Relaxed structures: NbVN2

In NbVN2, every V atom was replaced by Ti, Cr or Mo. Each began in the structure of NbVN2, and the atoms and the lattice relaxed within its symmetry.

NbTiN2 (P3m1), relaxed in PBEsol (GPAW):
{"group": "P3m1", "cell": {"a": 3.168, "c": 5.671}, "sites": [["N", "1a", 0, 0, 0.8501], ["N", "1c", "2/3", "1/3", 0.382], ["Nb", "1c", "2/3", "1/3", 0.0288], ["Ti", "1a", 0, 0, 0.509]]}

NbCrN2 (P3m1), spin-polarized, relaxed in PBEsol (GPAW):
{"group": "P3m1", "cell": {"a": 3.124, "c": 5.395}, "sites": [["Cr", "1a", 0, 0, 0.4869], ["N", "1a", 0, 0, 0.8398], ["N", "1c", "2/3", "1/3", 0.4087], ["Nb", "1c", "2/3", "1/3", 0.0346]]}

NbMoN2 (P3m1), unstable to distortion according to a learned potential, relaxed in PBEsol (GPAW):
{"group": "P3m1", "cell": {"a": 3.092, "c": 5.928}, "sites": [["Mo", "1a", 0, 0, 0.5273], ["N", "1a", 0, 0, 0.8537], ["N", "1c", "2/3", "1/3", 0.3605], ["Nb", "1c", "2/3", "1/3", 0.0285]]}

NbCrN2 (P3m1), held on the lattice of NbVN2, spin-polarized, relaxed in PBEsol (GPAW):
{"group": "P3m1", "cell": {"a": 3.072, "c": 5.686}, "sites": [["Cr", "1a", 0, 0, 0.5037], ["N", "1a", 0, 0, 0.8361], ["N", "1c", "2/3", "1/3", 0.3945], ["Nb", "1c", "2/3", "1/3", 0.0357]]}
